Relaxed structures: Ni2Cu5

Films of Ni2Cu5 with (100) faces were cut to different thicknesses. Each has the bulk's composition, and bare surfaces. Indices refer to the conventional cell of the ordered crystal (C2/m). On the cubic axes of the simpler crystal in which Ni and Cu aren't told apart, (100) is of the type {221}. The in-plane lattice was held at the bulk's, and all atoms relaxed.

Ni2Cu5 (C2/m), relaxed in r2SCAN (VASP):
{"group": "C2/m", "cell": {"a": 8.306, "b": 2.504, "c": 7.523, "beta": 95.72}, "sites": [["Cu", "2c", 0, 0, 0.5], ["Cu", "4i", 0.1416, 0, 0.0697], ["Cu", "4i", 0.2154, 0.5, 0.3547], ["Ni", "4i", 0.071, 0.5, 0.7849]]}

Ni2Cu5 (C2/m), relaxed in vdW-DF-C09 (SIESTA):
{"group": "C2/m", "cell": {"a": 8.285, "b": 2.495, "c": 7.483, "beta": 95.68}, "sites": [["Cu", "2c", 0, 0, 0.5], ["Cu", "4i", 0.1418, 0, 0.0699], ["Cu", "4i", 0.2154, 0.5, 0.3548], ["Ni", "4i", 0.0708, 0.5, 0.785]]}

The (100) surface of Ni2Cu5 (C2/m), 4.1 Å film, relaxed in r2SCAN (VASP):
7
Lattice="2.5043 0 0 0 7.5227 0 0 0 16.5482" pbc="T T F"
Cu 0 4.645 6.577
Cu 1.252 6.749 7.083
Ni 0 1.243 7.755
Cu 1.252 3.349 8.274
Ni 0 5.455 8.793
Cu 1.252 7.472 9.465
Cu 0 2.053 9.971

The (100) surface of Ni2Cu5 (C2/m), 4.1 Å film, relaxed in vdW-DF-C09 (SIESTA):
7
Lattice="2.4949 0 0 0 7.4819 0 0 0 16.5482" pbc="T T F"
Cu 0 4.579 6.559
Cu 1.247 6.697 7.086
Ni 0 1.25 7.741
Cu 1.247 3.331 8.274
Ni 0 5.411 8.807
Cu 1.247 7.446 9.462
Cu 0 2.083 9.989

The (100) surface of Ni2Cu5 (C2/m), 8.2 Å film, relaxed in r2SCAN (VASP):
14
Lattice="2.5043 0 0 0 7.5227 0 0 0 20.6679" pbc="T T F"
Cu 0 4.662 6.576
Cu 1.252 6.743 7.108
Ni 0 1.247 7.722
Cu 1.252 3.311 8.224
Ni 0 5.422 8.846
Cu 1.252 0.004 9.453
Cu 0 2.089 10.053
Cu 1.252 4.197 10.615
Cu 0 6.282 11.215
Ni 1.252 0.864 11.822
Cu 0 2.975 12.444
Ni 1.252 5.039 12.946
Cu 0 7.066 13.56
Cu 1.252 1.624 14.091

The (100) surface of Ni2Cu5 (C2/m), 8.2 Å film, relaxed in vdW-DF-C09 (SIESTA):
14
Lattice="2.4949 0 0 0 7.4819 0 0 0 20.6679" pbc="T T F"
Cu 0 4.578 6.582
Cu 1.247 6.69 7.103
Ni 0 1.246 7.706
Cu 1.247 3.287 8.262
Ni 0 5.398 8.844
Cu 1.247 0.003 9.448
Cu 0 2.07 10.056
Cu 1.247 4.182 10.612
Cu 0 6.249 11.22
Ni 1.247 0.854 11.823
Cu 0 2.965 12.406
Ni 1.247 5.006 12.962
Cu 0 7.044 13.565
Cu 1.247 1.674 14.086

The (100) surface of Ni2Cu5 (C2/m), 12.4 Å film, relaxed in r2SCAN (VASP):
21
Lattice="2.5043 0 0 0 7.5227 0 0 0 24.7876" pbc="T T F"
Cu 0 4.67 6.575
Cu 1.252 6.75 7.098
Ni 0 1.251 7.709
Cu 1.252 3.315 8.214
Ni 0 5.428 8.843
Cu 1.252 0.004 9.441
Cu 0 2.087 10.038
Cu 1.252 4.205 10.605
Cu 0 6.29 11.22
Ni 1.252 0.854 11.813
Cu 0 2.937 12.394
Ni 1.252 5.02 12.974
Cu 0 7.107 13.568
Cu 1.252 1.669 14.183
Cu 0 3.787 14.749
Cu 1.252 5.87 15.347
Ni 0 0.446 15.944
Cu 1.252 2.559 16.574
Ni 0 4.623 17.079
Cu 1.252 6.646 17.69
Cu 0 1.204 18.213

The (100) surface of Ni2Cu5 (C2/m), 12.4 Å film, relaxed in PBEsol (VASP):
21
Lattice="2.4967 0 0 0 7.4926 0 0 0 24.7876" pbc="T T F"
Cu 0 4.646 6.593
Cu 1.248 6.718 7.119
Ni 0 1.245 7.724
Cu 1.248 3.302 8.23
Ni 0 5.406 8.861
Cu 1.248 0.003 9.452
Cu 0 2.078 10.047
Cu 1.248 4.186 10.612
Cu 0 6.263 11.225
Ni 1.248 0.85 11.815
Cu 0 2.925 12.394
Ni 1.248 5 12.972
Cu 0 7.079 13.562
Cu 1.248 1.664 14.175
Cu 0 3.772 14.74
Cu 1.248 5.847 15.336
Ni 0 0.445 15.927
Cu 1.248 2.548 16.558
Ni 0 4.605 17.064
Cu 1.248 6.625 17.668
Cu 0 1.204 18.194

The (100) surface of Ni2Cu5 (C2/m), 12.4 Å film, relaxed in vdW-DF-C09 (SIESTA):
21
Lattice="2.4949 0 0 0 7.4819 0 0 0 24.7876" pbc="T T F"
Cu 0 4.579 6.587
Cu 1.247 6.692 7.102
Ni 0 1.252 7.703
Cu 1.247 3.291 8.266
Ni 0 5.399 8.851
Cu 1.247 0.005 9.441
Cu 0 2.068 10.057
Cu 1.247 4.184 10.618
Cu 0 6.258 11.219
Ni 1.247 0.844 11.819
Cu 0 2.921 12.394
Ni 1.247 4.998 12.969
Cu 0 7.065 13.568
Cu 1.247 1.658 14.17
Cu 0 3.774 14.73
Cu 1.247 5.837 15.347
Ni 0 0.442 15.936
Cu 1.247 2.551 16.522
Ni 0 4.589 17.085
Cu 1.247 6.632 17.685
Cu 0 1.263 18.201
